Crystal record: ScNbMnCo (P4mm)

ScNbMnCo was built from ScVMnCo (P4mm; itself made from TiFe by substitution) by replacing V by Nb.

Method
PBEsol: plane-wave DFT (VASP), gave the structure
PET-OMat-S: machine-learned potential, relaxed for itself

Computing times, on virtual CPUs of a shared server
Method | k-points | One run
PBEsol (VASP) | 13×13×6 | 2 min on 1 CPU
PET-OMat-S | n/a | 1.3 s on 1 CPU
One run is the wall time to compute the 4-atom cell from scratch, at fixed geometry with those k-points, plus any analysis of its bands, orbitals and charges, which differs between methods.

The density of states is a broadened average over interpolated bands, and can be 20% or more from the value at the Fermi level itself. The orbitals' densities at the program's own Fermi level add up to more than the PBEsol density of states. Two such values in three are over 10% too low, and some by half. The properties listed below are for a state with no moment on Co or Mn. The formation energy's elemental references include antiferromagnetic fcc Mn. The Fermi velocity is from interpolated bands, which at times puts it 10 to 20% too low.

Properties
Property | PBEsol | PET-OMat-S
Formation energy (eV/atom) | −0.181 | −0.164
Volume per atom (Å³) | 14.28 | 14.93
Bulk modulus (GPa) | n/a | 143
Density of states at E_F (states/eV per atom) | 0.45 | n/a
Mean Fermi velocity (10⁵ m/s) | 2.9 | n/a

It has no band gap in PBEsol.

Stability
At 0 K, PET-OMat-S finds no imaginary vibration in a supercell of 16 atoms.

Structure
The crystal is tetragonal, P4mm (No. 99), with a = 3.052 Å, c = 6.131 Å. Its sites are Sc 1a (0, 0, 0.000); Nb 1a (0, 0, 0.493); Mn 1b (1/2, 1/2, 0.272); Co 1b (1/2, 1/2, 0.735).